Orthorhombic W2VTaS8 from first principles

W2VTaS8 was modelled from W2VReS8 (Imm2; itself made from WS2 by substitution) by replacing Re by Ta.

How was it computed?
The geometry is from rev-vdW-DF2 (VASP, 500 eV cutoff) under symmetry constraints. Single-point runs followed with the hybrid HSEsol (VASP), r2SCAN (VASP) and LDA (Quantum ESPRESSO).

Computing times, on virtual CPUs of a shared Intel Xeon server
Method | k-points | One run
rev-vdW-DF2 (VASP) | 9×9×9 | not given
LDA (Quantum ESPRESSO) | 9×9×9 | 13 min on 16 CPUs
r2SCAN (VASP) | 9×9×9 | not given
HSEsol (VASP) | 5×5×5 | not given
One run is the wall time to compute the 12-atom cell from scratch, at fixed geometry with those k-points, plus any analysis of its bands, orbitals and charges, which differs between methods.

The formation energy's elemental references include the S8 molecule. The density of states is a broadened average over interpolated bands, and can be 20% or more from the value at the Fermi level itself. The spins were started parallel, and another order may lie lower.

Where are the atoms?
The crystal is orthorhombic (Imm2). Its primitive cell in fractional coordinates:
a, b, c = 3.209, 5.551, 12.626 Å; α, β, γ = 77.3°, 97.3°, 90°
S 0.686 0.6468 0.372
S 0.936 0.7219 0.872
S 0.8139 0.5184 0.6279
S 0.064 0.5939 0.128
S 0.1861 0.1463 0.3721
S 0.4379 0.2389 0.8758
S 0.314 0.0187 0.628
S 0.5621 0.1147 0.1242
V 0 0.3345 0
W 0.25 0.416 0.4999
W 0.75 0.9159 0.5001
Ta 0.5 0.834 0

What does the calculation predict?
Property | Method and value
Formation energy (eV/atom) | rev-vdW-DF2 gives −1.035
Spin moment per atom (μB) | rev-vdW-DF2 gives 0.09, HSEsol gives 0.16, r2SCAN gives 0.16, LDA gives 0.00
Volume per atom (Å³) | rev-vdW-DF2 gives 18.13
Density of states within 0.4 eV of E_F (states/eV per atom) | rev-vdW-DF2 gives 0.33, r2SCAN gives 0.16, LDA gives 0.40

It has no band gap in rev-vdW-DF2, and the states at the Fermi level are mainly V d and Ta d.